Relaxed structures: MgLaAgSi2

In MgLaAgSi2, a fraction x of the Si atoms was replaced by Ge. Every composition used one cell of 10 atoms with 4 of these sites, and the atoms and the lattice relaxed.

MgLaAgSi2 (F222), relaxed in r2SCAN (our DFT code):
{"group": "F222", "cell": {"a": 6.094, "b": 6.098, "c": 10.989}, "sites": [["Ag", "4d", 0.25, 0.25, 0.75], ["La", "4a", 0, 0, 0], ["Mg", "4c", 0.25, 0.25, 0.25], ["Si", "8g", 0, 0, 0.3926]]}

MgLaAgSi2 (F222), relaxed in PBEsol (our DFT code):
{"group": "F222", "cell": {"a": 6.002, "b": 6.003, "c": 10.981}, "sites": [["Ag", "4c", 0.25, 0.25, 0.25], ["La", "4a", 0, 0, 0], ["Mg", "4d", 0.25, 0.25, 0.75], ["Si", "8g", 0, 0, 0.393]]}

MgLaAgSi2 (F222), relaxed in LDA (VASP):
{"group": "F222", "cell": {"a": 5.961, "b": 5.962, "c": 10.87}, "sites": [["Ag", "4c", 0.25, 0.25, 0.25], ["La", "4a", 0, 0, 0], ["Mg", "4d", 0.25, 0.25, 0.75], ["Si", "8g", 0, 0, 0.3924]]}

MgLaAgSi2 (F222), relaxed in OFR2 (VASP):
{"group": "F222", "cell": {"a": 6.031, "b": 6.034, "c": 10.966}, "sites": [["Ag", "4d", 0.25, 0.25, 0.75], ["La", "4a", 0, 0, 0], ["Mg", "4c", 0.25, 0.25, 0.25], ["Si", "8g", 0, 0, 0.3926]]}

MgLaAgSi2 (F222), relaxed in r2SCAN+SOC (our DFT code):
{"group": "F222", "cell": {"a": 6.093, "b": 6.098, "c": 10.981}, "sites": [["Ag", "4d", 0.25, 0.25, 0.75], ["La", "4a", 0, 0, 0], ["Mg", "4c", 0.25, 0.25, 0.25], ["Si", "8g", 0, 0, 0.3925]]}

MgLaAgSi2 (F222), relaxed in HSE06 (our DFT code):
{"group": "F222", "cell": {"a": 6.075, "b": 6.081, "c": 11.027}, "sites": [["Ag", "4d", 0.25, 0.25, 0.75], ["La", "4a", 0, 0, 0], ["Mg", "4c", 0.25, 0.25, 0.25], ["Si", "8g", 0, 0, 0.3933]]}

MgLaAgSi2 (F222), relaxed in HISS+SOC (our DFT code):
{"group": "F222", "cell": {"a": 6.08, "b": 6.087, "c": 10.979}, "sites": [["Ag", "4d", 0.25, 0.25, 0.75], ["La", "4a", 0, 0, 0], ["Mg", "4c", 0.25, 0.25, 0.25], ["Si", "8g", 0, 0, 0.3933]]}

Mg2La2Ag2Si3Ge (C2), relaxed in PBEsol (our DFT code):
{"group": "C2", "cell": {"a": 6.014, "b": 11.075, "c": 6.018, "beta": 90.27}, "sites": [["Ag", "4c", 0.2449, 0.2475, 0.7566], ["Ge", "2b", 0, 0.8937, 0.5], ["La", "2a", 0, 0.9998, 0], ["La", "2b", 0, 0.5002, 0.5], ["Mg", "4c", 0.2485, 0.7499, 0.7517], ["Si", "2a", 0, 0.3938, 0], ["Si", "2a", 0, 0.6061, 0], ["Si", "2b", 0, 0.1116, 0.5]]}

Mg2La2Ag2Si3Ge (C2), relaxed in r2SCAN+SOC (our DFT code):
{"group": "C2", "cell": {"a": 6.107, "b": 11.082, "c": 6.105, "beta": 90.31}, "sites": [["Ag", "4c", 0.2442, 0.2471, 0.7574], ["Ge", "2b", 0, 0.8933, 0.5], ["La", "2a", 0, 0.9993, 0], ["La", "2b", 0, 0.5, 0.5], ["Mg", "4c", 0.2491, 0.7501, 0.7517], ["Si", "2a", 0, 0.3939, 0], ["Si", "2a", 0, 0.6071, 0], ["Si", "2b", 0, 0.1121, 0.5]]}

Mg2La2Ag2Si3Ge (C2), relaxed in HISS+SOC (our DFT code):
{"group": "C2", "cell": {"a": 6.102, "b": 11.067, "c": 6.095, "beta": 90.23}, "sites": [["Ag", "4c", 0.2452, 0.2476, 0.7562], ["Ge", "2b", 0, 0.8935, 0.5], ["La", "2a", 0, 0.9994, 0], ["La", "2b", 0, 0.5002, 0.5], ["Mg", "4c", 0.2498, 0.75, 0.7519], ["Si", "2a", 0, 0.3944, 0], ["Si", "2a", 0, 0.6064, 0], ["Si", "2b", 0, 0.1109, 0.5]]}

Mg2La2Ag2Si3Ge (C2), relaxed in LDA (CP2K):
{"group": "C2", "cell": {"a": 5.986, "b": 11.004, "c": 5.987, "beta": 90.27}, "sites": [["Ag", "4c", 0.2452, 0.2476, 0.7563], ["Ge", "2b", 0, 0.8935, 0.5], ["La", "2a", 0, 0.9995, 0], ["La", "2b", 0, 0.5004, 0.5], ["Mg", "4c", 0.2497, 0.75, 0.7505], ["Si", "2a", 0, 0.3943, 0], ["Si", "2a", 0, 0.6064, 0], ["Si", "2b", 0, 0.1107, 0.5]]}

MgLaAgSiGe (C2221), relaxed in PBEsol (our DFT code):
{"group": "C222_1", "cell": {"a": 6.029, "b": 11.176, "c": 6.03}, "sites": [["Ag", "4a", 0.2394, 0.5, 0.5], ["Ge", "4b", 0, 0.1447, 0.25], ["La", "4b", 0, 0.2495, 0.75], ["Mg", "4a", 0.247, 0, 0.5], ["Si", "4b", 0, 0.3607, 0.25]]}

MgLaAgSiGe (C2221), relaxed in LDA (VASP):
{"group": "C222_1", "cell": {"a": 5.983, "b": 11.046, "c": 5.984}, "sites": [["Ag", "4a", 0.2399, 0.5, 0.5], ["Ge", "4b", 0, 0.144, 0.25], ["La", "4b", 0, 0.2497, 0.75], ["Mg", "4a", 0.2467, 0, 0.5], ["Si", "4b", 0, 0.361, 0.25]]}

MgLaAgSiGe (C2221), relaxed in OFR2 (VASP):
{"group": "C222_1", "cell": {"a": 6.048, "b": 11.159, "c": 6.046}, "sites": [["Ag", "4a", 0.2396, 0, 0], ["Ge", "4b", 0, 0.3556, 0.25], ["La", "4b", 0, 0.2503, 0.75], ["Mg", "4a", 0.2468, 0.5, 0], ["Si", "4b", 0, 0.1389, 0.25]]}

MgLaAgSiGe (C2221), relaxed in r2SCAN+SOC (our DFT code):
{"group": "C222_1", "cell": {"a": 6.117, "b": 11.197, "c": 6.112}, "sites": [["Ag", "4a", 0.2381, 0, 0], ["Ge", "4b", 0, 0.3562, 0.25], ["La", "4b", 0, 0.2506, 0.75], ["Mg", "4a", 0.2482, 0.5, 0], ["Si", "4b", 0, 0.1393, 0.25]]}

MgLaAgSiGe (C2221), relaxed in HSE06 (our DFT code):
{"group": "C222_1", "cell": {"a": 6.108, "b": 11.24, "c": 6.101}, "sites": [["Ag", "4a", 0.2399, 0, 0], ["Ge", "4b", 0, 0.3559, 0.25], ["La", "4b", 0, 0.2508, 0.75], ["Mg", "4a", 0.2493, 0.5, 0], ["Si", "4b", 0, 0.1402, 0.25]]}

MgLaAgSiGe (C2221), relaxed in HISS+SOC (our DFT code):
{"group": "C222_1", "cell": {"a": 6.116, "b": 11.169, "c": 6.106}, "sites": [["Ag", "4a", 0.2402, 0, 0], ["Ge", "4b", 0, 0.3561, 0.25], ["La", "4b", 0, 0.2507, 0.75], ["Mg", "4a", 0.2496, 0.5, 0], ["Si", "4b", 0, 0.1404, 0.25]]}

Mg2La2Ag2SiGe3 (C2), relaxed in PBEsol (our DFT code):
{"group": "C2", "cell": {"a": 6.04, "b": 11.281, "c": 6.045, "beta": 90.22}, "sites": [["Ag", "4c", 0.2445, 0.7472, 0.2431], ["Ge", "2a", 0, 0.3956, 0], ["Ge", "2b", 0, 0.1098, 0.5], ["Ge", "2b", 0, 0.8899, 0.5], ["La", "2a", 0, 0.0005, 0], ["La", "2b", 0, 0.5, 0.5], ["Mg", "4c", 0.2485, 0.25, 0.2479], ["Si", "2a", 0, 0.6097, 0]]}

Mg2La2Ag2SiGe3 (C2), relaxed in r2SCAN+SOC (our DFT code):
{"group": "C2", "cell": {"a": 6.121, "b": 11.313, "c": 6.126, "beta": 90.21}, "sites": [["Ag", "4c", 0.2439, 0.7467, 0.2423], ["Ge", "2a", 0, 0.3953, 0], ["Ge", "2b", 0, 0.1109, 0.5], ["Ge", "2b", 0, 0.8899, 0.5], ["La", "2a", 0, 0.0002, 0], ["La", "2b", 0, 0.4997, 0.5], ["Mg", "4c", 0.249, 0.2502, 0.2479], ["Si", "2a", 0, 0.6101, 0]]}

Mg2La2Ag2SiGe3 (C2), relaxed in HISS+SOC (our DFT code):
{"group": "C2", "cell": {"a": 6.124, "b": 11.281, "c": 6.12, "beta": 90.16}, "sites": [["Ag", "4c", 0.245, 0.7473, 0.2434], ["Ge", "2a", 0, 0.3953, 0], ["Ge", "2b", 0, 0.1101, 0.5], ["Ge", "2b", 0, 0.8906, 0.5], ["La", "2a", 0, 0.0004, 0], ["La", "2b", 0, 0.4998, 0.5], ["Mg", "4c", 0.2497, 0.2501, 0.2479], ["Si", "2a", 0, 0.6091, 0]]}

Mg2La2Ag2SiGe3 (C2), relaxed in LDA (CP2K):
{"group": "C2", "cell": {"a": 6.008, "b": 11.193, "c": 6.01, "beta": 90.22}, "sites": [["Ag", "4c", 0.2449, 0.7475, 0.2435], ["Ge", "2a", 0, 0.395, 0], ["Ge", "2b", 0, 0.1098, 0.5], ["Ge", "2b", 0, 0.8908, 0.5], ["La", "2a", 0, 0.0006, 0], ["La", "2b", 0, 0.4998, 0.5], ["Mg", "4c", 0.2497, 0.25, 0.2495], ["Si", "2a", 0, 0.609, 0]]}

MgLaAgGe2 (F222), relaxed in r2SCAN (our DFT code):
{"group": "F222", "cell": {"a": 6.128, "b": 6.134, "c": 11.443}, "sites": [["Ag", "4c", 0.25, 0.25, 0.25], ["Ge", "8g", 0, 0, 0.3907], ["La", "4a", 0, 0, 0], ["Mg", "4d", 0.25, 0.25, 0.75]]}

MgLaAgGe2 (F222), relaxed in PBEsol (our DFT code):
{"group": "F222", "cell": {"a": 6.047, "b": 6.052, "c": 11.413}, "sites": [["Ag", "4c", 0.25, 0.25, 0.25], ["Ge", "8g", 0, 0, 0.3912], ["La", "4a", 0, 0, 0], ["Mg", "4d", 0.25, 0.25, 0.75]]}

MgLaAgGe2 (F222), relaxed in LDA (VASP):
{"group": "F222", "cell": {"a": 5.999, "b": 6.003, "c": 11.252}, "sites": [["Ag", "4c", 0.25, 0.25, 0.25], ["Ge", "8g", 0, 0, 0.3906], ["La", "4a", 0, 0, 0], ["Mg", "4d", 0.25, 0.25, 0.75]]}

MgLaAgGe2 (started in F222), relaxed in OFR2 (VASP):
{"group": "I-4m2", "cell": {"a": 4.286, "c": 11.36}, "sites": [["Ag", "2d", 0, 0.5, 0.75], ["Ge", "4e", 0, 0, 0.3908], ["La", "2a", 0, 0, 0], ["Mg", "2c", 0, 0.5, 0.25]]}

MgLaAgGe2 (F222), relaxed in r2SCAN+SOC (our DFT code):
{"group": "F222", "cell": {"a": 6.126, "b": 6.134, "c": 11.438}, "sites": [["Ag", "4c", 0.25, 0.25, 0.25], ["Ge", "8g", 0, 0, 0.3907], ["La", "4a", 0, 0, 0], ["Mg", "4d", 0.25, 0.25, 0.75]]}

MgLaAgGe2 (F222), relaxed in HSE06 (our DFT code):
{"group": "F222", "cell": {"a": 6.128, "b": 6.133, "c": 11.468}, "sites": [["Ag", "4c", 0.25, 0.25, 0.25], ["Ge", "8g", 0, 0, 0.3913], ["La", "4a", 0, 0, 0], ["Mg", "4d", 0.25, 0.25, 0.75]]}

MgLaAgGe2 (F222), relaxed in HISS+SOC (our DFT code):
{"group": "F222", "cell": {"a": 6.131, "b": 6.133, "c": 11.398}, "sites": [["Ag", "4d", 0.25, 0.25, 0.75], ["Ge", "8g", 0, 0, 0.3913], ["La", "4a", 0, 0, 0], ["Mg", "4c", 0.25, 0.25, 0.25]]}
